Relaxed structures: SnGe3

One point defect at a time was put into SnGe3: Ge vacancy (site 4 of 6); Sn-on-Ge antisite (site 6 of 6); Sn interstitial. The perfect cell has 32 atoms. Its lattice was held, and the atoms relaxed.

SnGe3 (R3m), relaxed in r2SCAN+rVV10:
{"group": "R3m", "cell": {"a": 4.163, "c": 40.827}, "sites": [["Ge", "3a", 0, 0, 0.0622], ["Ge", "3a", 0, 0, 0.2478], ["Ge", "3a", 0, 0, 0.3077], ["Ge", "3a", 0, 0, 0.5024], ["Ge", "3a", 0, 0, 0.5626], ["Ge", "3a", 0, 0, 0.8171], ["Sn", "3a", 0, 0, 0.7523], ["Sn", "3a", 0, 0, 0.9978]]}

A neutral Ge vacancy (site 4 of 6) in SnGe3 (R3m), 32-atom cell, relaxed in r2SCAN:
{"group": "R3m", "cell": {"a": 8.363, "c": 40.998}, "sites": [["Ge", "3a", 0, 0, 0.1921], ["Ge", "3a", 0, 0, 0.2522], ["Ge", "3a", 0, 0, 0.438], ["Ge", "3a", 0, 0, 0.6823], ["Ge", "3a", 0, 0, 0.9478], ["Ge", "9b", 0.1669, 0.3337, 0.33], ["Ge", "9b", 0.1671, 0.3343, 0.7706], ["Ge", "9b", 0.1672, 0.3345, 0.0139], ["Ge", "9b", 0.168, 0.336, 0.27], ["Ge", "9b", 0.1687, 0.3374, 0.5267], ["Ge", "9b", 0.1712, 0.3424, 0.5873], ["Sn", "3a", 0, 0, 0.5036], ["Sn", "3a", 0, 0, 0.7472], ["Sn", "9b", 0.0001, 0.5001, 0.5019], ["Sn", "9b", 0.0005, 0.5002, 0.746]]}

A neutral Ge vacancy (site 4 of 6) in SnGe3 (R3m), 32-atom cell, relaxed in PBEsol:
{"group": "R3m", "cell": {"a": 8.346, "c": 40.981}, "sites": [["Ge", "3a", 0, 0, 0.1807], ["Ge", "3a", 0, 0, 0.4562], ["Ge", "3a", 0, 0, 0.6927], ["Ge", "3a", 0, 0, 0.753], ["Ge", "3a", 0, 0, 0.9361], ["Ge", "9b", 0.0053, 0.5026, 0.4978], ["Ge", "9b", 0.026, 0.513, 0.1772], ["Ge", "9b", 0.1675, 0.335, 0.2702], ["Ge", "9b", 0.1683, 0.3365, 0.771], ["Ge", "9b", 0.1693, 0.3385, 0.0281], ["Ge", "9b", 0.1729, 0.3458, 0.0891], ["Sn", "3a", 0, 0, 0.0029], ["Sn", "3a", 0, 0, 0.2459], ["Sn", "9b", 0.0005, 0.5002, 0.0015], ["Sn", "9b", 0.0038, 0.5019, 0.2434]]}

A neutral Ge vacancy (site 4 of 6) in SnGe3 (R3m), 32-atom cell, relaxed in r2SCAN+rVV10:
{"group": "R3m", "cell": {"a": 8.327, "c": 40.827}, "sites": [["Ge", "3a", 0, 0, 0.0498], ["Ge", "3a", 0, 0, 0.3183], ["Ge", "3a", 0, 0, 0.5629], ["Ge", "3a", 0, 0, 0.7474], ["Ge", "3a", 0, 0, 0.8075], ["Ge", "9b", 0.0013, 0.5007, 0.5629], ["Ge", "9b", 0.0026, 0.5013, 0.0627], ["Ge", "9b", 0.0047, 0.5023, 0.8061], ["Ge", "9b", 0.009, 0.5045, 0.7453], ["Ge", "9b", 0.1678, 0.3356, 0.336], ["Ge", "9b", 0.1733, 0.3467, 0.6543], ["Sn", "3a", 0, 0, 0.2533], ["Sn", "3a", 0, 0, 0.4967], ["Sn", "9b", 0.1667, 0.3334, 0.8316], ["Sn", "9b", 0.1678, 0.3356, 0.5885]]}

A neutral Sn-on-Ge antisite (site 6 of 6) in SnGe3 (R3m), 32-atom cell, relaxed in r2SCAN:
{"group": "R3m", "cell": {"a": 8.363, "c": 40.998}, "sites": [["Ge", "3a", 0, 0, 0.1923], ["Ge", "3a", 0, 0, 0.2522], ["Ge", "3a", 0, 0, 0.6827], ["Ge", "3a", 0, 0, 0.9376], ["Ge", "3a", 0, 0, 0.997], ["Ge", "9b", 0.0002, 0.5001, 0.4377], ["Ge", "9b", 0.0018, 0.5009, 0.6822], ["Ge", "9b", 0.1667, 0.3334, 0.2706], ["Ge", "9b", 0.1668, 0.3335, 0.3308], ["Ge", "9b", 0.1677, 0.3354, 0.5859], ["Ge", "9b", 0.1688, 0.3375, 0.5262], ["Sn", "3a", 0, 0, 0.4391], ["Sn", "3a", 0, 0, 0.5062], ["Sn", "3a", 0, 0, 0.7474], ["Sn", "9b", 0.0109, 0.5054, 0.7464], ["Sn", "9b", 0.1671, 0.3342, 0.8354]]}

A neutral Sn-on-Ge antisite (site 6 of 6) in SnGe3 (R3m), 32-atom cell, relaxed in PBEsol:
{"group": "R3m", "cell": {"a": 8.346, "c": 40.981}, "sites": [["Ge", "3a", 0, 0, 0.1924], ["Ge", "3a", 0, 0, 0.2524], ["Ge", "3a", 0, 0, 0.6826], ["Ge", "3a", 0, 0, 0.9377], ["Ge", "3a", 0, 0, 0.9971], ["Ge", "9b", 0.0004, 0.5002, 0.4377], ["Ge", "9b", 0.0015, 0.5008, 0.682], ["Ge", "9b", 0.1667, 0.3335, 0.2706], ["Ge", "9b", 0.1668, 0.3336, 0.3308], ["Ge", "9b", 0.1677, 0.3355, 0.586], ["Ge", "9b", 0.1691, 0.3382, 0.5263], ["Sn", "3a", 0, 0, 0.4394], ["Sn", "3a", 0, 0, 0.5064], ["Sn", "3a", 0, 0, 0.7472], ["Sn", "9b", 0.0107, 0.5053, 0.7462], ["Sn", "9b", 0.1672, 0.3344, 0.8353]]}

A neutral Sn-on-Ge antisite (site 6 of 6) in SnGe3 (R3m), 32-atom cell, relaxed in r2SCAN+rVV10:
{"group": "R3m", "cell": {"a": 8.327, "c": 40.827}, "sites": [["Ge", "3a", 0, 0, 0.003], ["Ge", "3a", 0, 0, 0.0624], ["Ge", "3a", 0, 0, 0.3173], ["Ge", "3a", 0, 0, 0.7477], ["Ge", "3a", 0, 0, 0.8077], ["Ge", "9b", 0.0001, 0.5001, 0.0627], ["Ge", "9b", 0.0002, 0.5001, 0.0026], ["Ge", "9b", 0.0021, 0.5011, 0.7474], ["Ge", "9b", 0.0046, 0.5023, 0.8071], ["Ge", "9b", 0.1668, 0.3336, 0.8957], ["Ge", "9b", 0.1675, 0.335, 0.6512], ["Sn", "3a", 0, 0, 0.2526], ["Sn", "3a", 0, 0, 0.4936], ["Sn", "3a", 0, 0, 0.5608], ["Sn", "9b", 0.001, 0.5005, 0.498], ["Sn", "9b", 0.172, 0.344, 0.587]]}

A neutral Sn interstitial in SnGe3 (R3m), 32-atom cell, relaxed in r2SCAN:
33
Lattice="-4.1813 7.2422 0 -8.3625 0 0 4.1813 -2.4141 13.6659" pbc="T T T"
Ge -7.388 2.856 2.045
Sn -4.28 2.92 2.08
Ge -3.714 -0.074 2.615
Ge 0.228 -0.143 2.635
Sn -9.905 4.254 2.838
Sn -5.967 0.984 3.604
Sn -1.694 1.437 3.553
Sn -7.024 4.905 3.73
Ge -4.287 4.976 3.802
Ge -1.718 1.23 6.203
Ge -5.896 1.263 6.234
Ge -7.92 4.852 6.224
Ge -3.82 4.904 6.211
Ge -5.869 -1.18 6.863
Ge -3.793 2.475 6.937
Ge -1.708 -1.155 7.035
Ge -8.003 2.447 6.968
Ge 2.453 -1.219 9.316
Ge 0.368 2.443 9.421
Ge -3.838 2.453 9.403
Ge -1.729 -1.156 9.458
Ge -3.869 0.014 10.093
Ge 0.395 0.014 10.099
Ge -1.736 3.643 10.147
Ge -5.918 3.672 10.17
Ge -3.941 -0.025 12.53
Ge 0.355 0.034 12.535
Ge -5.919 3.652 12.616
Ge -1.754 3.704 12.6
Sn -1.83 1.237 13.396
Sn 0.336 -2.365 13.599
Sn -5.952 1.264 13.618
Sn -8.009 4.831 13.621

A neutral Sn interstitial in SnGe3 (R3m), 32-atom cell, relaxed in PBEsol:
33
Lattice="-4.1729 7.2277 0 -8.3459 0 0 4.1729 -2.4092 13.6602" pbc="T T T"
Sn -10.088 3.68 0.026
Ge -7.476 2.748 1.968
Sn -4.272 2.861 2.041
Ge -3.69 -0.146 2.648
Ge 0.203 -0.145 2.635
Sn -9.908 4.376 2.908
Sn -1.707 1.491 3.533
Sn -5.948 0.975 3.605
Sn -6.988 4.773 3.708
Ge -4.275 4.931 3.79
Ge -1.712 1.224 6.183
Ge -5.89 1.272 6.232
Ge -7.914 4.833 6.202
Ge -3.821 4.885 6.21
Ge -5.861 -1.171 6.835
Ge -3.779 2.464 6.928
Ge -1.715 -1.155 7.019
Ge -7.996 2.443 6.969
Ge 2.458 -1.219 9.293
Ge 0.371 2.443 9.425
Ge -3.826 2.455 9.396
Ge -1.722 -1.143 9.457
Ge -3.861 0.025 10.085
Ge 0.412 0.016 10.09
Ge -1.73 3.642 10.143
Ge -5.9 3.671 10.161
Ge -3.916 -0.013 12.535
Ge 0.372 0.061 12.538
Ge -5.884 3.638 12.612
Ge -1.756 3.746 12.596
Sn -1.81 1.281 13.404
Sn 0.325 -2.33 13.633
Sn -7.969 4.824 13.623

A neutral Sn interstitial in SnGe3 (R3m), 32-atom cell, relaxed in r2SCAN+rVV10:
33
Lattice="-4.1633 7.2111 0 -8.3266 0 0 4.1633 -2.4037 13.6091" pbc="T T T"
Ge -7.38 2.828 2.022
Sn -4.252 2.897 2.061
Ge -3.694 -0.091 2.613
Ge 0.219 -0.146 2.626
Sn -9.864 4.274 2.848
Sn -1.689 1.448 3.534
Sn -5.94 0.981 3.586
Sn -6.983 4.859 3.713
Ge -4.265 4.944 3.786
Ge -1.711 1.221 6.174
Ge -5.872 1.262 6.204
Ge -7.888 4.828 6.195
Ge -3.803 4.88 6.187
Ge -5.843 -1.173 6.823
Ge -7.971 2.435 6.939
Ge -3.775 2.462 6.906
Ge -1.701 -1.153 7.006
Ge 2.444 -1.217 9.268
Ge -1.722 -1.149 9.423
Ge -3.822 2.442 9.364
Ge 0.367 2.432 9.384
Ge -3.856 0.015 10.047
Ge 0.399 0.012 10.053
Ge -1.729 3.627 10.103
Ge -5.892 3.657 10.127
Ge -3.924 -0.024 12.477
Ge 0.356 0.04 12.483
Ge -1.75 3.699 12.547
Ge -5.891 3.634 12.565
Sn -1.822 1.242 13.344
Sn 0.33 -2.348 13.553
Sn -5.922 1.259 13.582
Sn -7.972 4.811 13.568
